Relaxed structures: PtFeNi6

Biaxial strain was applied to PtFeNi6 in the (001) plane. Positive strain is tensile. The atoms and the rest of the lattice relaxed, so that the only stress is the imposed one.

PtFeNi6 (Fm-3m), -1.5% biaxial strain in the (001) plane, spin-polarized, relaxed in PBEsol (VASP):
{"group": "I4/mmm", "cell": {"a": 4.945, "c": 7.222}, "sites": [["Fe", "2a", 0, 0, 0], ["Ni", "4c", 0, 0.5, 0], ["Ni", "8f", 0.25, 0.25, 0.25], ["Pt", "2b", 0, 0, 0.5]]}

PtFeNi6 (Fm-3m), -0.75% biaxial strain in the (001) plane, spin-polarized, relaxed in PBEsol (VASP):
{"group": "I4/mmm", "cell": {"a": 4.983, "c": 7.161}, "sites": [["Fe", "2a", 0, 0, 0], ["Ni", "4c", 0, 0.5, 0], ["Ni", "8f", 0.25, 0.25, 0.25], ["Pt", "2b", 0, 0, 0.5]]}

PtFeNi6 (Fm-3m), +0.75% biaxial strain in the (001) plane, spin-polarized, relaxed in PBEsol (VASP):
{"group": "I4/mmm", "cell": {"a": 5.058, "c": 7.036}, "sites": [["Fe", "2a", 0, 0, 0], ["Ni", "4c", 0, 0.5, 0], ["Ni", "8f", 0.25, 0.25, 0.25], ["Pt", "2b", 0, 0, 0.5]]}

PtFeNi6 (Fm-3m), +1.5% biaxial strain in the (001) plane, spin-polarized, relaxed in PBEsol (VASP):
{"group": "I4/mmm", "cell": {"a": 5.096, "c": 6.972}, "sites": [["Fe", "2a", 0, 0, 0], ["Ni", "4c", 0, 0.5, 0], ["Ni", "8f", 0.25, 0.25, 0.25], ["Pt", "2b", 0, 0, 0.5]]}

PtFeNi6 (Fm-3m), +1.5% biaxial strain in the (001) plane, other dimensions held, spin-polarized, relaxed in PBEsol (VASP):
{"group": "I4/mmm", "cell": {"a": 5.096, "c": 7.1}, "sites": [["Fe", "2a", 0, 0, 0], ["Ni", "4c", 0, 0.5, 0], ["Ni", "8f", 0.25, 0.25, 0.25], ["Pt", "2b", 0, 0, 0.5]]}
